Relaxed structures: Ca2Pt3NiSi4

One point defect at a time was put into Ca2Pt3NiSi4: Ni-on-Si antisite (site 1 of 3); Si vacancy (site 3 of 3); Pt vacancy (4-fold site). The perfect cell has 30 atoms. Its lattice was held, and the atoms relaxed.

A neutral Ni-on-Si antisite (site 1 of 3) in Ca2Pt3NiSi4 (P-4m2), 30-atom cell, relaxed in r2SCAN:
{"group": "C222", "cell": {"a": 5.842, "b": 17.525, "c": 9.894}, "sites": [["Ca", "4k", 0.25, 0.25, 0.2537], ["Ca", "8l", 0.2475, 0.4167, 0.7528], ["Ni", "2a", 0, 0, 0], ["Ni", "2c", 0, 0.5, 0.5], ["Ni", "4g", 0, 0.3307, 0], ["Pt", "2b", 0, 0.5, 0], ["Pt", "4g", 0, 0.1688, 0], ["Pt", "4k", 0.25, 0.25, 0.6204], ["Pt", "8l", 0.2401, 0.0832, 0.3629], ["Si", "2d", 0, 0, 0.5], ["Si", "4h", 0, 0.164, 0.5], ["Si", "4h", 0, 0.3428, 0.5], ["Si", "4k", 0.25, 0.25, 0.8691], ["Si", "8l", 0.2498, 0.4149, 0.1217]]}

A neutral Ni-on-Si antisite (site 1 of 3) in Ca2Pt3NiSi4 (P-4m2), 30-atom cell, relaxed in PBEsol:
{"group": "C222", "cell": {"a": 5.811, "b": 17.433, "c": 9.864}, "sites": [["Ca", "4k", 0.25, 0.25, 0.2535], ["Ca", "8l", 0.2471, 0.4167, 0.7528], ["Ni", "2a", 0, 0, 0], ["Ni", "2c", 0, 0.5, 0.5], ["Ni", "4g", 0, 0.3309, 0], ["Pt", "2b", 0, 0.5, 0], ["Pt", "4g", 0, 0.1692, 0], ["Pt", "4k", 0.25, 0.25, 0.6208], ["Pt", "8l", 0.24, 0.083, 0.3623], ["Si", "2d", 0, 0, 0.5], ["Si", "4h", 0, 0.164, 0.5], ["Si", "4h", 0, 0.3428, 0.5], ["Si", "4k", 0.25, 0.25, 0.8681], ["Si", "8l", 0.2497, 0.0851, 0.1218]]}

A neutral Si vacancy (site 3 of 3) in Ca2Pt3NiSi4 (P-4m2), 30-atom cell, relaxed in r2SCAN:
29
Lattice="4.1306 -4.1306 0 4.1306 8.2612 0 0 0 9.8935" pbc="T T T"
Ni 4.131 0 0.043
Pt 2.065 2.065 0.017
Pt 6.213 2.069 0.018
Pt 6.179 6.192 0.018
Ni 4.141 -4.007 0.067
Ni 4.12 4.007 0.067
Si 2.044 -0.016 1.222
Si 2.087 4.147 1.222
Si 6.196 4.131 1.172
Ca 4.136 -2.038 2.424
Ca 4.126 2.038 2.424
Ca 4.131 6.196 2.441
Pt 6.196 4.131 3.589
Pt 2.084 0.024 3.671
Pt 6.178 -0.024 3.671
Si 4.113 -4.01 4.915
Si 2.18 -2.08 4.91
Si 6.081 2.08 4.91
Si 4.148 4.01 4.915
Si 4.131 0 4.996
Si 2.065 2.065 4.998
Pt 4.131 6.196 5.874
Pt 4.146 -2.045 6.327
Pt 4.115 2.045 6.327
Ca 1.98 -0.071 7.461
Ca 6.196 4.131 7.46
Ca 2.151 4.202 7.461
Si 4.111 -2.024 8.722
Si 4.15 2.024 8.722

A neutral Si vacancy (site 3 of 3) in Ca2Pt3NiSi4 (P-4m2), 30-atom cell, relaxed in PBEsol:
29
Lattice="4.1089 -4.1089 0 4.1089 8.2178 0 0 0 9.8639" pbc="T T T"
Ni 4.109 0 0.045
Pt 2.054 2.054 0.008
Ni 4.112 -4.028 0.051
Ni 4.106 4.028 0.051
Si 2.041 -0.028 1.211
Si 2.068 4.137 1.211
Si 6.163 4.109 1.193
Ca 4.105 -2.036 2.399
Ca 4.113 2.036 2.399
Ca 4.109 6.163 2.448
Pt 2.071 0.025 3.644
Pt 6.147 -0.025 3.644
Pt 6.163 4.109 3.593
Si 4.101 -4.005 4.907
Si 2.151 -2.058 4.9
Si 6.067 2.058 4.9
Si 4.117 4.005 4.907
Si 4.109 0 4.973
Si 2.054 2.054 4.977
Pt 4.109 6.163 5.925
Pt 4.121 -2.033 6.312
Pt 4.096 2.033 6.312
Ca 1.976 -0.056 7.449
Ca 6.163 4.109 7.427
Ca 2.133 4.165 7.449
Si 4.055 -2.02 8.714
Si 4.163 2.02 8.714
Pt 6.269 2.079 9.852
Pt 6.058 6.139 9.852

A neutral Pt vacancy (4-fold site) in Ca2Pt3NiSi4 (P-4m2), 30-atom cell, relaxed in r2SCAN:
{"group": "C222", "cell": {"a": 5.842, "b": 17.525, "c": 9.894}, "sites": [["Ca", "4k", 0.25, 0.25, 0.2541], ["Ca", "8l", 0.2491, 0.4167, 0.7615], ["Ni", "2a", 0, 0, 0], ["Ni", "4g", 0, 0.3281, 0], ["Pt", "4g", 0, 0.1687, 0], ["Pt", "4k", 0.25, 0.25, 0.6202], ["Pt", "8l", 0.2493, 0.4198, 0.3618], ["Si", "2c", 0, 0.5, 0.5], ["Si", "2d", 0, 0, 0.5], ["Si", "4h", 0, 0.1609, 0.5], ["Si", "4h", 0, 0.3385, 0.5], ["Si", "4k", 0.25, 0.25, 0.8687], ["Si", "8l", 0.2391, 0.4167, 0.1098]]}

A neutral Pt vacancy (4-fold site) in Ca2Pt3NiSi4 (P-4m2), 30-atom cell, relaxed in PBEsol:
{"group": "C222", "cell": {"a": 5.811, "b": 17.433, "c": 9.864}, "sites": [["Ca", "4k", 0.25, 0.25, 0.2527], ["Ca", "8l", 0.2492, 0.0835, 0.7608], ["Ni", "2a", 0, 0, 0], ["Ni", "4g", 0, 0.3271, 0], ["Pt", "4g", 0, 0.1674, 0], ["Pt", "4k", 0.25, 0.25, 0.6216], ["Pt", "8l", 0.2488, 0.4197, 0.3609], ["Si", "2c", 0, 0.5, 0.5], ["Si", "2d", 0, 0, 0.5], ["Si", "4h", 0, 0.1613, 0.5], ["Si", "4h", 0, 0.3381, 0.5], ["Si", "4k", 0.25, 0.25, 0.8688], ["Si", "8l", 0.2331, 0.4183, 0.1082]]}
